Relaxed structures: HfTiN2

The amount of Bi in HfTiN2 was varied, by putting it in place of one Hf atom (site 3 of 3) in cells of 36 and 24 atoms. In each cell the atoms and the lattice relaxed.

Bi substituting for Hf (site 3 of 3) in HfTiN2 (C2), 11.1% Bi, relaxed in PBEsol:
36
Lattice="3.5956 -3.1082 -5.0936 -4.4895 1.56 -5.0936 3.6042 6.2424 -5.1093" pbc="T T T"
Hf 3.562 3.118 -12.742
Hf 0.918 4.692 -12.74
N 0.032 3.125 -11.452
N 2.744 4.678 -11.454
N 0.121 0.015 -11.386
N 2.677 1.572 -11.45
Ti 1.826 0.067 -10.235
Hf -0.859 1.577 -10.16
Ti 1.808 3.129 -10.198
Ti 4.469 4.644 -10.161
Hf 1.818 6.214 -10.235
N 0.779 -1.514 -8.998
N 0.934 1.543 -8.941
N 3.591 3.154 -8.945
N 0.924 4.669 -8.943
Hf 2.694 1.615 -7.653
Hf 0.01 3.118 -7.655
Ti -2.597 4.706 -7.68
Bi 2.682 -1.537 -7.643
Ti -0.062 0.047 -7.643
Hf -2.675 1.555 -7.643
Ti 2.73 4.595 -7.622
N 1.817 3.127 -6.35
N 4.455 4.689 -6.368
N 1.71 0.099 -6.288
N -0.873 1.586 -6.33
N 1.794 6.165 -6.343
Ti 0.932 1.636 -5.135
Ti 3.567 3.145 -5.104
Hf 0.915 4.677 -5.104
Ti 3.557 6.182 -5.073
N 2.689 -1.58 -3.862
N 0.057 -0.096 -3.9
N 0.066 3.171 -3.865
N 2.708 4.67 -3.858
N 2.674 1.604 -3.84

Bi substituting for Hf (site 3 of 3) in HfTiN2 (C2), 16.7% Bi, relaxed in PBEsol:
24
Lattice="2.7077 4.6896 -0.0096 -2.7049 4.6882 -0.0048 0.8971 1.5537 10.2365" pbc="T T T"
N -1.01 4.722 1.172
N 1.842 6.304 1.168
N -0.835 7.734 1.157
Hf 0.883 7.824 2.547
Bi 0.891 4.693 2.552
Ti -1.796 6.244 2.552
N -0.029 3.064 3.936
N -0.084 6.325 3.932
N 0.102 9.358 3.938
Ti -0.925 4.69 5.191
Hf 1.814 6.219 5.159
Ti -0.896 7.82 5.184
N 0.912 4.664 6.418
N -1.797 6.225 6.39
N 0.885 7.837 6.392
Hf 0 3.117 7.675
Hf -0.016 6.253 7.67
Ti 0.027 9.354 7.665
N -0.938 4.68 8.949
N 1.824 6.243 8.922
N -0.882 7.809 8.95
Ti 0.883 7.821 10.15
Hf 0.928 4.685 10.181
Ti -1.813 6.231 10.157
